Crystal record: TiPtAg2 (P21/m)

TiPtAg2 was built from TiPtCu2 (P21/m) by replacing Cu by Co, then replacing Co by Ag.

Method
We optimised the atoms and lattice with plane-wave r2SCAN in our DFT code, keeping the symmetry. We then ran the hybrid HSE06 (our DFT code) on the result. For comparison we relaxed it with PBEsol (our DFT code) and the machine-learned potential PET-OMat-S.

Computing times, on virtual CPUs of a shared AMD EPYC server
Method | k-points | One run
r2SCAN (our DFT code) | 9×10×8 | 73 s on 2 CPUs
r2SCAN (VASP) | 9×10×8 | not given
PBEsol (our DFT code) | 9×10×8 | 1.8 min on 1 CPU
r2SCAN+rVV10 (our DFT code) | 9×10×8 | 45 s on 2 CPUs
HSE06 (our DFT code) | 7×8×7 | 70 s on 8 CPUs
HSE12s (our DFT code) | 7×8×7 | 67 s on 8 CPUs
PET-OMat-S | n/a | under 1 s on 1 CPU
One run is the wall time to compute the 8-atom cell from scratch, at fixed geometry with those k-points, plus any analysis of its bands, orbitals and charges, which differs between methods.

HSE06 tends to make a metal's bands too wide and its moments too large, so a GGA is often nearer to measurement. The density of states is a broadened average over interpolated bands, and can be 20% or more from the value at the Fermi level itself.

Structure
Monoclinic, P21/m (No. 11), with a = 4.843 Å, b = 4.674 Å, c = 5.804 Å, β = 91.8°
Ti 2e (0.158, 3/4, 0.184)
Ag 2e (0.838, 1/4, 0.287), 2e (0.337, 1/4, 0.514)
Pt 2e (0.325, 1/4, 0.015)

Stability
At 0 K, PBEsol finds no imaginary vibration at the zone centre.

Properties
Property | Method and value
Formation energy (eV/atom) | r2SCAN gives −0.348, PBEsol gives −0.345, PET-OMat-S gives −0.334
Volume per atom (Å³) | r2SCAN gives 16.41, PBEsol gives 15.91, PET-OMat-S gives 16.71
Bulk modulus (GPa) | PET-OMat-S gives 123
Density of states at E_F (states/eV per atom) | r2SCAN gives 0.48, HSE06 gives 0.33, PBEsol gives 0.58
Highest phonon at Γ (cm⁻¹) | PBEsol gives 243, PET-OMat-S gives 229

It has no band gap in r2SCAN. It has none in HSE06 or HSE12s either.